Relaxed structures: NbRuIr2

In NbRuIr2, every Nb atom was replaced by Ti, Cr or Zr. Each began in the structure of NbRuIr2, and the atoms and the lattice relaxed within its symmetry.

NbRuIr2 (P4/mmm), relaxed in PBEsol (VASP):
{"group": "P4/mmm", "cell": {"a": 3.863, "c": 3.884}, "sites": [["Ir", "2e", 0, 0.5, 0.5], ["Nb", "1a", 0, 0, 0], ["Ru", "1c", 0.5, 0.5, 0]]}

NbRuIr2 (P4/mmm), relaxed in vdW-DF3-opt2 (Quantum ESPRESSO):
{"group": "P4/mmm", "cell": {"a": 3.883, "c": 3.904}, "sites": [["Ir", "2e", 0, 0.5, 0.5], ["Nb", "1a", 0, 0, 0], ["Ru", "1c", 0.5, 0.5, 0]]}

NbRuIr2 (P4/mmm), relaxed in SCAN (VASP):
{"group": "P4/mmm", "cell": {"a": 3.841, "c": 3.88}, "sites": [["Ir", "2e", 0, 0.5, 0.5], ["Nb", "1a", 0, 0, 0], ["Ru", "1c", 0.5, 0.5, 0]]}

NbRuIr2 (P4/mmm), relaxed in optB88-vdW (SIESTA):
{"group": "P4/mmm", "cell": {"a": 3.913, "c": 3.921}, "sites": [["Ir", "2e", 0, 0.5, 0.5], ["Nb", "1a", 0, 0, 0], ["Ru", "1c", 0.5, 0.5, 0]]}

TiRuIr2 (P4/mmm), relaxed in PBEsol (VASP):
{"group": "P4/mmm", "cell": {"a": 3.826, "c": 3.823}, "sites": [["Ir", "2e", 0, 0.5, 0.5], ["Ru", "1c", 0.5, 0.5, 0], ["Ti", "1a", 0, 0, 0]]}

TiRuIr2 (P4/mmm), relaxed in SCAN (VASP):
{"group": "P4/mmm", "cell": {"a": 3.799, "c": 3.825}, "sites": [["Ir", "2e", 0, 0.5, 0.5], ["Ru", "1c", 0.5, 0.5, 0], ["Ti", "1a", 0, 0, 0]]}

CrRuIr2 (P4/mmm), spin-polarized, relaxed in PBEsol (VASP):
{"group": "P4/mmm", "cell": {"a": 3.761, "c": 3.759}, "sites": [["Cr", "1a", 0, 0, 0], ["Ir", "2e", 0, 0.5, 0.5], ["Ru", "1c", 0.5, 0.5, 0]]}

CrRuIr2 (P4/mmm), spin-polarized, relaxed in SCAN (VASP) (doubtful):
{"group": "P4/mmm", "cell": {"a": 3.752, "c": 3.749}, "sites": [["Cr", "1a", 0, 0, 0], ["Ir", "2e", 0, 0.5, 0.5], ["Ru", "1c", 0.5, 0.5, 0]]}

ZrRuIr2 (P4/mmm), relaxed in PBEsol (VASP):
{"group": "P4/mmm", "cell": {"a": 3.927, "c": 3.929}, "sites": [["Ir", "2e", 0, 0.5, 0.5], ["Ru", "1c", 0.5, 0.5, 0], ["Zr", "1a", 0, 0, 0]]}

ZrRuIr2 (P4/mmm), relaxed in vdW-DF3-opt2 (Quantum ESPRESSO):
{"group": "P4/mmm", "cell": {"a": 3.952, "c": 3.942}, "sites": [["Ir", "2e", 0, 0.5, 0.5], ["Ru", "1c", 0.5, 0.5, 0], ["Zr", "1a", 0, 0, 0]]}

ZrRuIr2 (P4/mmm), relaxed in SCAN (VASP):
{"group": "P4/mmm", "cell": {"a": 3.907, "c": 3.932}, "sites": [["Ir", "2e", 0, 0.5, 0.5], ["Ru", "1c", 0.5, 0.5, 0], ["Zr", "1a", 0, 0, 0]]}

ZrRuIr2 (P4/mmm), relaxed in optB88-vdW (SIESTA):
{"group": "P4/mmm", "cell": {"a": 3.982, "c": 3.959}, "sites": [["Ir", "2e", 0, 0.5, 0.5], ["Ru", "1c", 0.5, 0.5, 0], ["Zr", "1a", 0, 0, 0]]}

CrRuIr2 (P4/mmm), held on the lattice of NbRuIr2, spin-polarized, relaxed in r2SCAN (VASP) (doubtful):
{"group": "P4/mmm", "cell": {"a": 3.885, "c": 3.907}, "sites": [["Cr", "1a", 0, 0, 0], ["Ir", "2e", 0, 0.5, 0.5], ["Ru", "1c", 0.5, 0.5, 0]]}

CrRuIr2 (P4/mmm), held on the lattice of NbRuIr2, spin-polarized, relaxed in PBEsol (VASP):
{"group": "P4/mmm", "cell": {"a": 3.863, "c": 3.884}, "sites": [["Cr", "1a", 0, 0, 0], ["Ir", "2e", 0, 0.5, 0.5], ["Ru", "1c", 0.5, 0.5, 0]]}

CrRuIr2 (P4/mmm), held on the lattice of NbRuIr2, spin-polarized, relaxed in SCAN (VASP) (doubtful):
{"group": "P4/mmm", "cell": {"a": 3.841, "c": 3.88}, "sites": [["Cr", "1a", 0, 0, 0], ["Ir", "2e", 0, 0.5, 0.5], ["Ru", "1c", 0.5, 0.5, 0]]}
